Relaxed structures: Ti5Fe4Rh

Films of Ti5Fe4Rh with (110) faces were cut to different thicknesses. Each has the bulk's composition, and bare surfaces. The in-plane lattice was held at the bulk's, and all atoms relaxed.

Ti5Fe4Rh (P4/mmm), spin-polarized, relaxed in PBEsol:
{"group": "P4/mmm", "cell": {"a": 2.939, "c": 14.83}, "sites": [["Fe", "2h", 0.5, 0.5, 0.0982], ["Fe", "2h", 0.5, 0.5, 0.2954], ["Rh", "1d", 0.5, 0.5, 0.5], ["Ti", "1a", 0, 0, 0], ["Ti", "2g", 0, 0, 0.1953], ["Ti", "2g", 0, 0, 0.3903]]}

The (110) surface of Ti5Fe4Rh (P4/mmm), 4.2 Å film, spin-polarized, relaxed in PBEsol:
20
Lattice="14.8297 0 0 0 4.1567 0 0 0 15.0783" pbc="T T F"
Ti 0 2.078 6.519
Ti 2.935 2.078 6.513
Ti 5.82 2.078 6.484
Ti 9.01 2.078 6.484
Ti 11.895 2.078 6.513
Rh 7.415 0 6.588
Fe 1.475 0 6.73
Fe 4.426 0 6.712
Fe 10.404 0 6.712
Fe 13.355 0 6.73
Fe 1.475 2.078 8.348
Fe 13.355 2.078 8.348
Fe 4.426 2.078 8.366
Fe 10.404 2.078 8.366
Rh 7.415 2.078 8.49
Ti 0 0 8.559
Ti 2.935 0 8.565
Ti 5.82 0 8.595
Ti 9.01 0 8.595
Ti 11.895 0 8.565

The (110) surface of Ti5Fe4Rh (P4/mmm), 4.2 Å film, spin-polarized, relaxed in r2SCAN (doubtful):
20
Lattice="15.1157 0 0 0 4.2382 0 0 0 15.0783" pbc="T T F"
Ti 0 2.119 6.324
Ti 3.117 2.119 6.388
Ti 6.057 2.119 6.392
Ti 9.059 2.119 6.392
Ti 11.999 2.119 6.388
Rh 7.558 0 6.582
Fe 4.551 0 6.713
Fe 10.564 0 6.713
Fe 1.479 0 6.815
Fe 13.637 0 6.815
Fe 1.479 2.119 8.263
Fe 13.637 2.119 8.263
Fe 4.551 2.119 8.366
Fe 10.564 2.119 8.366
Rh 7.558 2.119 8.497
Ti 3.117 0 8.691
Ti 6.057 0 8.686
Ti 9.059 0 8.686
Ti 11.999 0 8.691
Ti 0 0 8.754

The (110) surface of Ti5Fe4Rh (P4/mmm), 6.2 Å film, spin-polarized, relaxed in PBEsol:
30
Lattice="14.8297 0 0 0 4.1567 0 0 0 17.1567" pbc="T T F"
Ti 5.803 2.078 6.421
Ti 9.026 2.078 6.421
Ti 0 2.078 6.517
Ti 2.93 2.078 6.501
Ti 11.9 2.078 6.501
Fe 1.455 0 6.645
Rh 7.415 0 6.556
Fe 13.375 0 6.645
Fe 4.405 0 6.667
Fe 10.425 0 6.667
Ti 0 0 8.578
Ti 2.944 0 8.578
Ti 5.824 0 8.578
Ti 9.006 0 8.578
Ti 11.885 0 8.578
Fe 1.483 2.078 8.578
Fe 4.441 2.078 8.578
Rh 7.415 2.078 8.578
Fe 10.388 2.078 8.578
Fe 13.347 2.078 8.578
Fe 1.455 0 10.511
Fe 4.405 0 10.49
Fe 10.425 0 10.49
Fe 13.375 0 10.511
Rh 7.415 0 10.601
Ti 0 2.078 10.639
Ti 2.93 2.078 10.656
Ti 5.803 2.078 10.736
Ti 9.026 2.078 10.736
Ti 11.9 2.078 10.656

The (110) surface of Ti5Fe4Rh (P4/mmm), 6.2 Å film, spin-polarized, relaxed in r2SCAN (doubtful):
30
Lattice="15.1157 0 0 0 4.2382 0 0 0 17.1567" pbc="T T F"
Ti 0 2.119 6.413
Ti 3.024 2.119 6.42
Ti 5.985 2.119 6.375
Ti 9.131 2.119 6.375
Ti 12.092 2.119 6.42
Fe 1.492 0 6.514
Fe 13.624 0 6.514
Fe 4.492 0 6.551
Rh 7.558 0 6.555
Fe 10.623 0 6.551
Ti 0 0 8.578
Ti 3.028 0 8.578
Ti 5.994 0 8.578
Ti 9.122 0 8.578
Ti 12.088 0 8.578
Fe 1.517 2.119 8.578
Fe 4.561 2.119 8.578
Rh 7.558 2.119 8.578
Fe 10.555 2.119 8.578
Fe 13.599 2.119 8.578
Fe 1.492 0 10.642
Fe 4.492 0 10.606
Rh 7.558 0 10.602
Fe 10.623 0 10.606
Fe 13.624 0 10.642
Ti 0 2.119 10.743
Ti 3.024 2.119 10.737
Ti 12.092 2.119 10.737
Ti 5.985 2.119 10.782
Ti 9.131 2.119 10.782

The (110) surface of Ti5Fe4Rh (P4/mmm), 8.3 Å film, spin-polarized, relaxed in PBEsol:
40
Lattice="14.8297 0 0 0 4.1567 0 0 0 19.235" pbc="T T F"
Ti 5.798 2.078 6.387
Ti 9.031 2.078 6.387
Rh 7.415 0 6.549
Ti 0 2.078 6.529
Ti 2.925 2.078 6.5
Ti 11.905 2.078 6.5
Fe 1.461 0 6.707
Fe 4.411 0 6.695
Fe 10.419 0 6.695
Fe 13.369 0 6.707
Ti 5.809 0 8.531
Ti 9.02 0 8.531
Rh 7.415 2.078 8.549
Ti 0 0 8.58
Ti 2.924 0 8.575
Ti 11.906 0 8.575
Fe 1.478 2.078 8.575
Fe 4.429 2.078 8.555
Fe 10.4 2.078 8.555
Fe 13.352 2.078 8.575
Fe 1.478 0 10.66
Fe 4.429 0 10.68
Rh 7.415 0 10.686
Fe 10.4 0 10.68
Fe 13.352 0 10.66
Ti 0 2.078 10.655
Ti 2.924 2.078 10.66
Ti 5.809 2.078 10.704
Ti 9.02 2.078 10.704
Ti 11.906 2.078 10.66
Fe 1.461 2.078 12.528
Fe 4.411 2.078 12.54
Fe 10.419 2.078 12.54
Fe 13.369 2.078 12.528
Ti 0 0 12.706
Ti 2.925 0 12.735
Ti 11.905 0 12.735
Rh 7.415 2.078 12.686
Ti 5.798 0 12.848
Ti 9.031 0 12.848

The (110) surface of Ti5Fe4Rh (P4/mmm), 8.3 Å film, spin-polarized, relaxed in r2SCAN (doubtful):
40
Lattice="15.1157 0 0 0 4.2382 0 0 0 19.235" pbc="T T F"
Ti 5.986 2.119 6.337
Ti 9.13 2.119 6.337
Ti 0 2.119 6.405
Ti 3.028 2.119 6.404
Ti 12.087 2.119 6.404
Fe 1.503 0 6.504
Fe 4.491 0 6.535
Rh 7.558 0 6.549
Fe 10.624 0 6.535
Fe 13.612 0 6.504
Ti 5.964 0 8.531
Ti 9.152 0 8.531
Fe 1.506 2.119 8.521
Fe 4.54 2.119 8.517
Fe 10.576 2.119 8.517
Fe 13.61 2.119 8.521
Ti 0 0 8.566
Ti 3.009 0 8.564
Ti 12.107 0 8.564
Rh 7.558 2.119 8.563
Fe 1.506 0 10.714
Fe 4.54 0 10.718
Rh 7.558 0 10.672
Fe 10.576 0 10.718
Fe 13.61 0 10.714
Ti 0 2.119 10.669
Ti 3.009 2.119 10.671
Ti 5.964 2.119 10.704
Ti 9.152 2.119 10.704
Ti 12.107 2.119 10.671
Fe 1.503 2.119 12.731
Fe 4.491 2.119 12.7
Rh 7.558 2.119 12.686
Fe 10.624 2.119 12.7
Fe 13.612 2.119 12.731
Ti 0 0 12.83
Ti 3.028 0 12.831
Ti 12.087 0 12.831
Ti 5.986 0 12.898
Ti 9.13 0 12.898
